Relaxed structures: AgHgSI

In AgHgSI, a fraction x of the I atoms was replaced by Cl. Every composition used one cell of 16 atoms with 4 of these sites, and the atoms and the lattice relaxed.

AgHgSI (Pmma), relaxed in HSE06 (VASP):
{"group": "Pmma", "cell": {"a": 10.433, "b": 4.668, "c": 10.016}, "sites": [["Ag", "4i", 0.0717, 0, 0.2091], ["Hg", "2d", 0, 0.5, 0.5], ["Hg", "2f", 0.25, 0.5, 0.7603], ["I", "2e", 0.25, 0, 0.4577], ["I", "2e", 0.25, 0, 0.9953], ["S", "4j", 0.0214, 0.5, 0.7377]]}

AgHgSI (Pmma), relaxed in BEEF-vdW (VASP):
{"group": "Pmma", "cell": {"a": 10.578, "b": 4.746, "c": 10.214}, "sites": [["Ag", "4i", 0.0692, 0, 0.2068], ["Hg", "2d", 0, 0.5, 0.5], ["Hg", "2f", 0.25, 0.5, 0.7582], ["I", "2e", 0.25, 0, 0.461], ["I", "2e", 0.25, 0, 0.9963], ["S", "4j", 0.0195, 0.5, 0.7385]]}

AgHgSI (Pmma), relaxed in AM05 (VASP):
{"group": "Pmma", "cell": {"a": 9.949, "b": 4.562, "c": 10.179}, "sites": [["Ag", "4i", 0.0898, 0, 0.2172], ["Hg", "2d", 0, 0.5, 0.5], ["Hg", "2f", 0.25, 0.5, 0.7686], ["I", "2e", 0.25, 0, 0.4664], ["I", "2e", 0.25, 0, 0.9922], ["S", "4j", 0.0105, 0.5, 0.7363]]}

AgHgSI (Pmma), relaxed in optB88-vdW (SIESTA) (doubtful: it relaxed to a cell whose proportions differ from the given one's by over 8%):
{"group": "Pmma", "cell": {"a": 9.393, "b": 4.777, "c": 10.077}, "sites": [["Ag", "4i", 0.0927, 0, 0.2212], ["Hg", "2d", 0, 0.5, 0.5], ["Hg", "2f", 0.25, 0.5, 0.7758], ["I", "2e", 0.25, 0, 0.5024], ["I", "2e", 0.25, 0, 0.9727], ["S", "4j", 0.0106, 0.5, 0.2569]]}

AgHgSCl (Pmma), relaxed in PBEsol (ABINIT) (doubtful: two programs disagree under PBEsol):
{"group": "Pmma", "cell": {"a": 9.545, "b": 4.549, "c": 9.17}, "sites": [["Ag", "4i", 0.0941, 0, 0.2131], ["Cl", "2e", 0.25, 0, 0.4714], ["Cl", "2e", 0.25, 0, 0.9836], ["Hg", "2d", 0, 0.5, 0.5], ["Hg", "2f", 0.25, 0.5, 0.7822], ["S", "4j", 0.001, 0.5, 0.758]]}

AgHgSCl (Pmma), relaxed in r2SCAN (VASP) (doubtful: two programs disagree under PBEsol):
{"group": "Pmma", "cell": {"a": 9.543, "b": 4.667, "c": 9.215}, "sites": [["Ag", "4i", 0.0885, 0, 0.2091], ["Cl", "2e", 0.25, 0, 0.4715], ["Cl", "2e", 0.25, 0, 0.9797], ["Hg", "2d", 0, 0.5, 0.5], ["Hg", "2f", 0.25, 0.5, 0.7794], ["S", "4j", 0.0005, 0.5, 0.7578]]}

AgHgSCl (Pmma), relaxed in BEEF-vdW (VASP):
{"group": "Pmma", "cell": {"a": 10.025, "b": 4.745, "c": 9.428}, "sites": [["Ag", "4i", 0.0851, 0, 0.2061], ["Cl", "2e", 0.25, 0, 0.4597], ["Cl", "2e", 0.25, 0, 0.9856], ["Hg", "2d", 0, 0.5, 0.5], ["Hg", "2f", 0.25, 0.5, 0.7766], ["S", "4j", 0.0085, 0.5, 0.7557]]}

AgHgSCl (Pmma), relaxed in AM05 (VASP):
{"group": "Pmma", "cell": {"a": 9.713, "b": 4.529, "c": 9.318}, "sites": [["Ag", "4i", 0.0928, 0, 0.2097], ["Cl", "2e", 0.25, 0, 0.457], ["Cl", "2e", 0.25, 0, 0.9878], ["Hg", "2d", 0, 0.5, 0.5], ["Hg", "2f", 0.25, 0.5, 0.7782], ["S", "4j", 0.006, 0.5, 0.7539]]}
